Crystal record: CdHgZn2Se2Te2 (Pc)

This crystal was built from HgZnSeTe (R3m; itself made from HgTe by substitution) by making a 2 + 2 superlattice of Hg and Cd (11-20) planes (on the ordered crystal's own axes).

Method
The geometry is from PBEsol (420 eV cutoff) under symmetry constraints. Single-point runs followed with the hybrid HSE06. Values from the machine-learned potential PET-OMat-S follow a separate relaxation.

Computing times, on virtual CPUs of a shared Intel Xeon (Granite Rapids) server
Method | k-points | One run
PBEsol | 4×4×3 | 5 min on 2 CPUs
r2SCAN | 4×4×3 | 4.7 min on 2 CPUs
HSE06 | 2×2×2 | 5.4 min on 4 CPUs
PET-OMat-S | n/a | under 1 s on 1 CPU
One run is the wall time to compute the 16-atom cell from scratch, at fixed geometry with those k-points, plus any analysis of its bands, orbitals and charges, which differs between methods.

Spin-orbit coupling is left out of the properties listed below, though the crystal holds Hg and Te.

Structure
data_CdHgZn2Se2Te2
_symmetry_space_group_name_H-M 'Pc'
_symmetry_Int_Tables_number 7
_cell_length_a 7.435
_cell_length_b 8.611
_cell_length_c 7.452
_cell_angle_alpha 90
_cell_angle_beta 109.48
_cell_angle_gamma 90
loop_
_atom_site_label
_atom_site_fract_x
_atom_site_fract_y
_atom_site_fract_z
Zn1 0.5117 0.3762 0.0029
Zn2 0.5119 0.1261 0.5055
Se1 0.8587 0.3759 0.1202
Se2 0.8588 0.1252 0.6187
Te1 0.386 0.6248 0.1289
Te2 0.392 0.1253 0.1309
Cd1 0.9858 0.375 0.4953
Hg1 0.9951 0.1256 0.9975

Properties
Method | Band gap (eV) | Formation energy (eV/atom) | Volume per atom (Å³) | Bulk modulus (GPa)
PBEsol | 0.17 | −0.411 | 28.11 | n/a
HSE06 | 1.15 | n/a | n/a | n/a
PET-OMat-S | n/a | −0.459 | 29.89 | 42

The PBEsol gap is so narrow that the bands may be crossed or inverted.

Stability
At 0 K, PET-OMat-S finds no imaginary vibration at the zone centre.